Relaxed structures: Zr6Al2P

In Zr6Al2P, every Al atom was replaced by Si, Zn or Ga. Each began in the structure of Zr6Al2P, and the atoms and the lattice relaxed within its symmetry.

Zr6Al2P (P-62m), relaxed in AM05 (VASP):
{"group": "P-62m", "cell": {"a": 7.501, "c": 3.67}, "sites": [["Al", "2c", "1/3", "2/3", 0], ["P", "1b", 0, 0, 0.5], ["Zr", "3f", 0, 0.7467, 0], ["Zr", "3g", 0, 0.3922, 0.5]]}

Zr6Al2P (P-62m), relaxed in rMS-RPBEl (VASP):
{"group": "P-62m", "cell": {"a": 7.59, "c": 3.702}, "sites": [["Al", "2c", "1/3", "2/3", 0], ["P", "1b", 0, 0, 0.5], ["Zr", "3f", 0, 0.7465, 0], ["Zr", "3g", 0, 0.3933, 0.5]]}

Zr6Si2P (P-62m), relaxed in PBEsol (our DFT code):
{"group": "P-62m", "cell": {"a": 7.246, "c": 3.728}, "sites": [["P", "1b", 0, 0, 0.5], ["Si", "2c", "1/3", "2/3", 0], ["Zr", "3f", 0, 0.7455, 0], ["Zr", "3g", 0, 0.4027, 0.5]]}

Zr6Si2P (P-62m), relaxed in AM05 (VASP):
{"group": "P-62m", "cell": {"a": 7.246, "c": 3.723}, "sites": [["P", "1b", 0, 0, 0.5], ["Si", "2c", "1/3", "2/3", 0], ["Zr", "3f", 0, 0.7457, 0], ["Zr", "3g", 0, 0.4027, 0.5]]}

Zr6Si2P (P-62m), relaxed in r2SCAN+D3(BJ) (our DFT code):
{"group": "P-62m", "cell": {"a": 7.277, "c": 3.746}, "sites": [["P", "1b", 0, 0, 0.5], ["Si", "2c", "1/3", "2/3", 0], ["Zr", "3f", 0, 0.7455, 0], ["Zr", "3g", 0, 0.4036, 0.5]]}

Zr6Si2P (P-62m), relaxed in HSE06 (our DFT code):
{"group": "P-62m", "cell": {"a": 7.284, "c": 3.756}, "sites": [["P", "1b", 0, 0, 0.5], ["Si", "2c", "1/3", "2/3", 0], ["Zr", "3f", 0, 0.7466, 0], ["Zr", "3g", 0, 0.4035, 0.5]]}

Zr6Zn2P (P-62m), relaxed in PBEsol (our DFT code):
{"group": "P-62m", "cell": {"a": 7.339, "c": 3.703}, "sites": [["P", "1b", 0, 0, 0.5], ["Zn", "2c", "1/3", "2/3", 0], ["Zr", "3f", 0, 0.7419, 0], ["Zr", "3g", 0, 0.3926, 0.5]]}

Zr6Zn2P (P-62m), relaxed in AM05 (VASP):
{"group": "P-62m", "cell": {"a": 7.347, "c": 3.701}, "sites": [["P", "1b", 0, 0, 0.5], ["Zn", "2c", "1/3", "2/3", 0], ["Zr", "3f", 0, 0.7424, 0], ["Zr", "3g", 0, 0.3922, 0.5]]}

Zr6Zn2P (P-62m), relaxed in r2SCAN+D3(BJ) (our DFT code):
{"group": "P-62m", "cell": {"a": 7.387, "c": 3.715}, "sites": [["P", "1b", 0, 0, 0.5], ["Zn", "2c", "1/3", "2/3", 0], ["Zr", "3f", 0, 0.7402, 0], ["Zr", "3g", 0, 0.3945, 0.5]]}

Zr6Zn2P (P-62m), relaxed in HSE06 (our DFT code):
{"group": "P-62m", "cell": {"a": 7.646, "c": 3.56}, "sites": [["P", "1b", 0, 0, 0.5], ["Zn", "2c", "1/3", "2/3", 0], ["Zr", "3f", 0, 0.7389, 0], ["Zr", "3g", 0, 0.3926, 0.5]]}

Zr6Ga2P (P-62m), relaxed in AM05 (VASP):
{"group": "P-62m", "cell": {"a": 7.385, "c": 3.701}, "sites": [["Ga", "2c", "1/3", "2/3", 0], ["P", "1b", 0, 0, 0.5], ["Zr", "3f", 0, 0.746, 0], ["Zr", "3g", 0, 0.395, 0.5]]}

Zr6Ga2P (P-62m), relaxed in rMS-RPBEl (VASP):
{"group": "P-62m", "cell": {"a": 7.459, "c": 3.74}, "sites": [["Ga", "2c", "1/3", "2/3", 0], ["P", "1b", 0, 0, 0.5], ["Zr", "3f", 0, 0.7462, 0], ["Zr", "3g", 0, 0.3958, 0.5]]}

Zr6Ga2P (P-62m), relaxed in r2SCAN+D3(BJ) (our DFT code):
{"group": "P-62m", "cell": {"a": 7.423, "c": 3.718}, "sites": [["Ga", "2c", "1/3", "2/3", 0], ["P", "1b", 0, 0, 0.5], ["Zr", "3f", 0, 0.7446, 0], ["Zr", "3g", 0, 0.3964, 0.5]]}

Zr6Si2P (P-62m), held on the lattice of Zr6Al2P, relaxed in r2SCAN (our DFT code):
{"group": "P-62m", "cell": {"a": 7.589, "c": 3.693}, "sites": [["P", "1b", 0, 0, 0.5], ["Si", "2c", "1/3", "2/3", 0], ["Zr", "3f", 0, 0.7441, 0], ["Zr", "3g", 0, 0.404, 0.5]]}

Zr6Si2P (P-62m), held on the lattice of Zr6Al2P, relaxed in PBEsol (our DFT code):
{"group": "P-62m", "cell": {"a": 7.493, "c": 3.675}, "sites": [["P", "1b", 0, 0, 0.5], ["Si", "2c", "1/3", "2/3", 0], ["Zr", "3f", 0, 0.7442, 0], ["Zr", "3g", 0, 0.4026, 0.5]]}

Zr6Si2P (P-62m), held on the lattice of Zr6Al2P, relaxed in AM05 (VASP):
{"group": "P-62m", "cell": {"a": 7.5, "c": 3.671}, "sites": [["P", "1b", 0, 0, 0.5], ["Si", "2c", "1/3", "2/3", 0], ["Zr", "3f", 0, 0.7444, 0], ["Zr", "3g", 0, 0.4026, 0.5]]}

Zr6Si2P (P-62m), held on the lattice of Zr6Al2P, relaxed in r2SCAN+D3(BJ) (our DFT code):
{"group": "P-62m", "cell": {"a": 7.548, "c": 3.676}, "sites": [["P", "1b", 0, 0, 0.5], ["Si", "2c", "1/3", "2/3", 0], ["Zr", "3f", 0, 0.7438, 0], ["Zr", "3g", 0, 0.4038, 0.5]]}

Zr6Si2P (P-62m), held on the lattice of Zr6Al2P, relaxed in HSE06 (our DFT code):
{"group": "P-62m", "cell": {"a": 7.638, "c": 3.617}, "sites": [["P", "1b", 0, 0, 0.5], ["Si", "2c", "1/3", "2/3", 0], ["Zr", "3f", 0, 0.7439, 0], ["Zr", "3g", 0, 0.404, 0.5]]}
